Relaxed structures: SrMg2Zn6

In SrMg2Zn6, every Zn atom was replaced by Li, Cd or Hg. Each began in the structure of SrMg2Zn6, and the atoms and the lattice relaxed within its symmetry.

SrMg2Zn6 (Immm), unstable to distortion according to a learned potential, relaxed in PBEsol:
{"group": "Immm", "cell": {"a": 4.099, "b": 7.03, "c": 12.361}, "sites": [["Mg", "4j", 0, 0.5, 0.1255], ["Sr", "2a", 0, 0, 0], ["Zn", "4h", 0, 0.1724, 0.5], ["Zn", "8l", 0, 0.2926, 0.3116]]}

SrMg2Zn6 (Immm), unstable to distortion according to a learned potential, relaxed in HSE06:
{"group": "Immm", "cell": {"a": 4.213, "b": 7.193, "c": 12.592}, "sites": [["Mg", "4j", 0, 0.5, 0.1246], ["Sr", "2a", 0, 0, 0], ["Zn", "4h", 0, 0.1715, 0.5], ["Zn", "8l", 0, 0.2892, 0.3114]]}

SrMg2Li6 (Immm), unstable to distortion according to a learned potential, relaxed in PBEsol:
{"group": "Immm", "cell": {"a": 5.204, "b": 6.328, "c": 13.634}, "sites": [["Li", "4h", 0, 0.1904, 0.5], ["Li", "8l", 0, 0.2389, 0.2992], ["Mg", "4j", 0, 0.5, 0.112], ["Sr", "2a", 0, 0, 0]]}

SrMg2Li6 (Immm), unstable to distortion according to a learned potential, relaxed in HSE06:
{"group": "Immm", "cell": {"a": 5.233, "b": 6.614, "c": 13.486}, "sites": [["Li", "4h", 0, 0.1822, 0.5], ["Li", "8l", 0, 0.2316, 0.2972], ["Mg", "4j", 0, 0.5, 0.112], ["Sr", "2a", 0, 0, 0]]}

SrMg2Cd6 (Immm), relaxed in PBEsol:
{"group": "Immm", "cell": {"a": 3.435, "b": 8.398, "c": 14.547}, "sites": [["Cd", "4h", 0, 0.1666, 0.5], ["Cd", "8l", 0, 0.3221, 0.3227], ["Mg", "4j", 0, 0.5, 0.1455], ["Sr", "2a", 0, 0, 0]]}

SrMg2Cd6 (Immm), relaxed in HSE06:
{"group": "Immm", "cell": {"a": 3.522, "b": 8.543, "c": 14.788}, "sites": [["Cd", "4h", 0, 0.166, 0.5], ["Cd", "8l", 0, 0.3215, 0.3227], ["Mg", "4j", 0, 0.5, 0.1455], ["Sr", "2a", 0, 0, 0]]}

SrMg2Hg6 (Immm), unstable to distortion according to a learned potential, relaxed in HSE06:
{"group": "Immm", "cell": {"a": 3.875, "b": 8.334, "c": 14.08}, "sites": [["Hg", "4h", 0, 0.1706, 0.5], ["Hg", "8l", 0, 0.3228, 0.3179], ["Mg", "4j", 0, 0.5, 0.1349], ["Sr", "2a", 0, 0, 0]]}

SrMg2Hg6 (Immm), held on the lattice of SrMg2Zn6, relaxed in r2SCAN:
{"group": "Immm", "cell": {"a": 4.158, "b": 7.158, "c": 12.306}, "sites": [["Hg", "4h", 0, 0.1825, 0.5], ["Hg", "8l", 0, 0.3138, 0.3059], ["Mg", "4j", 0, 0.5, 0.1173], ["Sr", "2a", 0, 0, 0]]}

SrMg2Hg6 (Immm), held on the lattice of SrMg2Zn6, relaxed in PBEsol:
{"group": "Immm", "cell": {"a": 4.099, "b": 7.03, "c": 12.361}, "sites": [["Hg", "4h", 0, 0.1845, 0.5], ["Hg", "8l", 0, 0.3117, 0.307], ["Mg", "4j", 0, 0.5, 0.1185], ["Sr", "2a", 0, 0, 0]]}

SrMg2Hg6 (Immm), held on the lattice of SrMg2Zn6, relaxed in HSE06:
{"group": "Immm", "cell": {"a": 4.213, "b": 7.192, "c": 12.592}, "sites": [["Hg", "4h", 0, 0.1834, 0.5], ["Hg", "8l", 0, 0.311, 0.3069], ["Mg", "4j", 0, 0.5, 0.1185], ["Sr", "2a", 0, 0, 0]]}
